Relaxed structures: TaSe2

Hydrostatic pressure was applied to TaSe2. The atoms and the lattice relaxed at each pressure.

TaSe2 (P63/mmc), at 1 GPa, relaxed in PBE+D3(BJ) (VASP):
{"group": "P6_3/mmc", "cell": {"a": 3.412, "c": 12.515}, "sites": [["Se", "4f", "1/3", "2/3", 0.6155], ["Ta", "2c", "1/3", "2/3", 0.25]]}

TaSe2 (P63/mmc), at 1 GPa, relaxed in LDA (GPAW):
{"group": "P6_3/mmc", "cell": {"a": 3.378, "c": 12.407}, "sites": [["Se", "4f", "1/3", "2/3", 0.6161], ["Ta", "2c", "1/3", "2/3", 0.25]]}

TaSe2 (P63/mmc), at 1 GPa, relaxed in optB88-vdW (CP2K):
{"group": "P6_3/mmc", "cell": {"a": 3.467, "c": 12.946}, "sites": [["Se", "4f", "1/3", "2/3", 0.6201], ["Ta", "2c", "1/3", "2/3", 0.25]]}

TaSe2 (P63/mmc), at 2 GPa, relaxed in PBE+D3(BJ) (VASP):
{"group": "P6_3/mmc", "cell": {"a": 3.4, "c": 12.386}, "sites": [["Se", "4f", "1/3", "2/3", 0.6141], ["Ta", "2c", "1/3", "2/3", 0.25]]}

TaSe2 (P63/mmc), at 2 GPa, relaxed in LDA (GPAW):
{"group": "P6_3/mmc", "cell": {"a": 3.367, "c": 12.281}, "sites": [["Se", "4f", "1/3", "2/3", 0.6147], ["Ta", "2c", "1/3", "2/3", 0.25]]}

TaSe2 (P63/mmc), at 2 GPa, relaxed in r2SCAN+rVV10 (VASP):
{"group": "P6_3/mmc", "cell": {"a": 3.432, "c": 12.692}, "sites": [["Se", "4f", "1/3", "2/3", 0.6188], ["Ta", "2c", "1/3", "2/3", 0.25]]}

TaSe2 (P63/mmc), at 2 GPa, relaxed in optB88-vdW (CP2K):
{"group": "P6_3/mmc", "cell": {"a": 3.455, "c": 12.782}, "sites": [["Se", "4f", "1/3", "2/3", 0.6184], ["Ta", "2c", "1/3", "2/3", 0.25]]}

TaSe2 (P63/mmc), at 4 GPa, relaxed in PBE+D3(BJ) (VASP):
{"group": "P6_3/mmc", "cell": {"a": 3.377, "c": 12.198}, "sites": [["Se", "4f", "1/3", "2/3", 0.6119], ["Ta", "2c", "1/3", "2/3", 0.25]]}

TaSe2 (P63/mmc), at 4 GPa, relaxed in LDA (GPAW):
{"group": "P6_3/mmc", "cell": {"a": 3.345, "c": 12.099}, "sites": [["Se", "4f", "1/3", "2/3", 0.6124], ["Ta", "2c", "1/3", "2/3", 0.25]]}

TaSe2 (P63/mmc), at 4 GPa, relaxed in optB88-vdW (CP2K):
{"group": "P6_3/mmc", "cell": {"a": 3.432, "c": 12.533}, "sites": [["Se", "4f", "1/3", "2/3", 0.6158], ["Ta", "2c", "1/3", "2/3", 0.25]]}
